Relaxed structures: Pr2TiAlO6

A uniaxial stress strained Pr2TiAlO6 along [0001]. Positive strain is tensile. The atoms and the rest of the lattice relaxed, so that the only stress is the imposed one.

Pr2TiAlO6 (R-3), -1% uniaxial strain along [0001], spin-polarized, relaxed in PBE (VASP):
{"group": "R-3", "cell": {"a": 5.495, "c": 13.14}, "sites": [["Al", "3a", 0, 0, 0], ["O", "18f", 0.0077, 0.4535, 0.7487], ["Pr", "6c", 0, 0, 0.2498], ["Ti", "3b", 0, 0, 0.5]]}

Pr2TiAlO6 (R-3), +0.5% uniaxial strain along [0001], spin-polarized, relaxed in PBE (VASP):
{"group": "R-3", "cell": {"a": 5.474, "c": 13.339}, "sites": [["Al", "3a", 0, 0, 0], ["O", "18f", 0.0072, 0.4556, 0.7486], ["Pr", "6c", 0, 0, 0.2479], ["Ti", "3b", 0, 0, 0.5]]}

Pr2TiAlO6 (R-3), +1% uniaxial strain along [0001], spin-polarized, relaxed in PBE (VASP):
{"group": "R-3", "cell": {"a": 5.467, "c": 13.406}, "sites": [["Al", "3a", 0, 0, 0], ["O", "18f", 0.007, 0.4559, 0.7485], ["Pr", "6c", 0, 0, 0.2481], ["Ti", "3b", 0, 0, 0.5]]}

Pr2TiAlO6 (R-3), +1% uniaxial strain along [0001], other dimensions held, spin-polarized, relaxed in PBE (VASP):
{"group": "R-3", "cell": {"a": 5.48, "c": 13.406}, "sites": [["Al", "3a", 0, 0, 0], ["O", "18f", 0.007, 0.4551, 0.7485], ["Pr", "6c", 0, 0, 0.2479], ["Ti", "3b", 0, 0, 0.5]]}
